Relaxed structures: WRu5

In WRu5, every W atom was replaced by Nb, Mo or Ta. Each began in the structure of WRu5, and the atoms and the lattice relaxed within its symmetry.

WRu5 (P-62m), relaxed in WC (GPAW):
{"group": "P-62m", "cell": {"a": 4.718, "c": 4.29}, "sites": [["Ru", "2c", "1/3", "2/3", 0], ["Ru", "3g", 0, 0.6608, 0.5], ["W", "1a", 0, 0, 0]]}

WRu5 (P-62m), relaxed in OFR2 (VASP):
{"group": "P-62m", "cell": {"a": 4.718, "c": 4.288}, "sites": [["Ru", "2c", "1/3", "2/3", 0], ["Ru", "3g", 0, 0.6608, 0.5], ["W", "1a", 0, 0, 0]]}

WRu5 (P-62m), relaxed in optB88-vdW (CP2K):
{"group": "P-62m", "cell": {"a": 4.776, "c": 4.337}, "sites": [["Ru", "2c", "1/3", "2/3", 0], ["Ru", "3g", 0, 0.6623, 0.5], ["W", "1a", 0, 0, 0]]}

NbRu5 (P-62m), relaxed in WC (GPAW):
{"group": "P-62m", "cell": {"a": 4.744, "c": 4.325}, "sites": [["Nb", "1a", 0, 0, 0], ["Ru", "2c", "1/3", "2/3", 0], ["Ru", "3g", 0, 0.6537, 0.5]]}

NbRu5 (P-62m), relaxed in OFR2 (VASP):
{"group": "P-62m", "cell": {"a": 4.744, "c": 4.327}, "sites": [["Nb", "1a", 0, 0, 0], ["Ru", "2c", "1/3", "2/3", 0], ["Ru", "3g", 0, 0.6532, 0.5]]}

NbRu5 (P-62m), relaxed in r2SCAN+rVV10 (our DFT code):
{"group": "P-62m", "cell": {"a": 4.747, "c": 4.329}, "sites": [["Nb", "1a", 0, 0, 0], ["Ru", "2c", "1/3", "2/3", 0], ["Ru", "3g", 0, 0.6526, 0.5]]}

NbRu5 (P-62m), relaxed in optB88-vdW (CP2K):
{"group": "P-62m", "cell": {"a": 4.811, "c": 4.377}, "sites": [["Nb", "1a", 0, 0, 0], ["Ru", "2c", "1/3", "2/3", 0], ["Ru", "3g", 0, 0.6539, 0.5]]}

MoRu5 (P-62m), relaxed in WC (GPAW):
{"group": "P-62m", "cell": {"a": 4.71, "c": 4.282}, "sites": [["Mo", "1a", 0, 0, 0], ["Ru", "2c", "1/3", "2/3", 0], ["Ru", "3g", 0, 0.6615, 0.5]]}

MoRu5 (P-62m), relaxed in OFR2 (VASP):
{"group": "P-62m", "cell": {"a": 4.711, "c": 4.28}, "sites": [["Mo", "1a", 0, 0, 0], ["Ru", "2c", "1/3", "2/3", 0], ["Ru", "3g", 0, 0.6613, 0.5]]}

MoRu5 (P-62m), relaxed in r2SCAN+rVV10 (our DFT code):
{"group": "P-62m", "cell": {"a": 4.712, "c": 4.279}, "sites": [["Mo", "1a", 0, 0, 0], ["Ru", "2c", "1/3", "2/3", 0], ["Ru", "3g", 0, 0.661, 0.5]]}

MoRu5 (P-62m), relaxed in optB88-vdW (CP2K):
{"group": "P-62m", "cell": {"a": 4.773, "c": 4.335}, "sites": [["Mo", "1a", 0, 0, 0], ["Ru", "2c", "1/3", "2/3", 0], ["Ru", "3g", 0, 0.6621, 0.5]]}

TaRu5 (P-62m), relaxed in WC (GPAW):
{"group": "P-62m", "cell": {"a": 4.746, "c": 4.334}, "sites": [["Ru", "2c", "1/3", "2/3", 0], ["Ru", "3g", 0, 0.6537, 0.5], ["Ta", "1a", 0, 0, 0]]}

TaRu5 (P-62m), relaxed in OFR2 (VASP):
{"group": "P-62m", "cell": {"a": 4.743, "c": 4.336}, "sites": [["Ru", "2c", "1/3", "2/3", 0], ["Ru", "3g", 0, 0.6535, 0.5], ["Ta", "1a", 0, 0, 0]]}

TaRu5 (P-62m), relaxed in r2SCAN+rVV10 (our DFT code):
{"group": "P-62m", "cell": {"a": 4.743, "c": 4.336}, "sites": [["Ru", "2c", "1/3", "2/3", 0], ["Ru", "3g", 0, 0.6534, 0.5], ["Ta", "1a", 0, 0, 0]]}

TaRu5 (P-62m), relaxed in optB88-vdW (CP2K):
{"group": "P-62m", "cell": {"a": 4.804, "c": 4.38}, "sites": [["Ru", "2c", "1/3", "2/3", 0], ["Ru", "3g", 0, 0.6558, 0.5], ["Ta", "1a", 0, 0, 0]]}
